Relaxed structures: Pb2BiTaO6

In Pb2BiTaO6, every Pb atom was replaced by Sn or Ba. Each began in the structure of Pb2BiTaO6, and the atoms and the lattice relaxed within its symmetry.

Pb2BiTaO6 (Fm-3m), unstable to distortion according to a learned potential, relaxed in LDA (Quantum ESPRESSO):
{"group": "Fm-3m", "cell": {"a": 8.414}, "sites": [["Bi", "4a", 0, 0, 0], ["O", "24e", 0, 0, 0.2683], ["Pb", "8c", 0.25, 0.25, 0.25], ["Ta", "4b", 0, 0, 0.5]]}

Pb2BiTaO6 (Fm-3m), unstable to distortion according to a learned potential, relaxed in r2SCAN (GPAW):
{"group": "Fm-3m", "cell": {"a": 8.522}, "sites": [["Bi", "4a", 0, 0, 0], ["O", "24e", 0, 0, 0.2682], ["Pb", "8c", 0.25, 0.25, 0.25], ["Ta", "4b", 0, 0, 0.5]]}

Sn2BiTaO6 (Fm-3m), unstable to distortion according to a learned potential, relaxed in LDA (Quantum ESPRESSO):
{"group": "Fm-3m", "cell": {"a": 8.396}, "sites": [["Bi", "4a", 0, 0, 0], ["O", "24e", 0, 0, 0.2682], ["Sn", "8c", 0.25, 0.25, 0.25], ["Ta", "4b", 0, 0, 0.5]]}

Sn2BiTaO6 (Fm-3m), unstable to distortion according to a learned potential, relaxed in r2SCAN (GPAW):
{"group": "Fm-3m", "cell": {"a": 8.504}, "sites": [["Bi", "4a", 0, 0, 0], ["O", "24e", 0, 0, 0.2681], ["Sn", "8c", 0.25, 0.25, 0.25], ["Ta", "4b", 0, 0, 0.5]]}

Ba2BiTaO6 (Fm-3m), unstable to distortion according to a learned potential, relaxed in LDA (Quantum ESPRESSO):
{"group": "Fm-3m", "cell": {"a": 8.491}, "sites": [["Ba", "8c", 0.25, 0.25, 0.25], ["Bi", "4a", 0, 0, 0], ["O", "24e", 0, 0, 0.2692], ["Ta", "4b", 0, 0, 0.5]]}

Ba2BiTaO6 (Fm-3m), held on the lattice of Pb2BiTaO6, relaxed in LDA (Quantum ESPRESSO):
{"group": "Fm-3m", "cell": {"a": 8.414}, "sites": [["Ba", "8c", 0.25, 0.25, 0.25], ["Bi", "4a", 0, 0, 0], ["O", "24e", 0, 0, 0.2686], ["Ta", "4b", 0, 0, 0.5]]}

Ba2BiTaO6 (Fm-3m), held on the lattice of Pb2BiTaO6, relaxed in r2SCAN (GPAW):
{"group": "Fm-3m", "cell": {"a": 8.522}, "sites": [["Ba", "8c", 0.25, 0.25, 0.25], ["Bi", "4a", 0, 0, 0], ["O", "24e", 0, 0, 0.2685], ["Ta", "4b", 0, 0, 0.5]]}
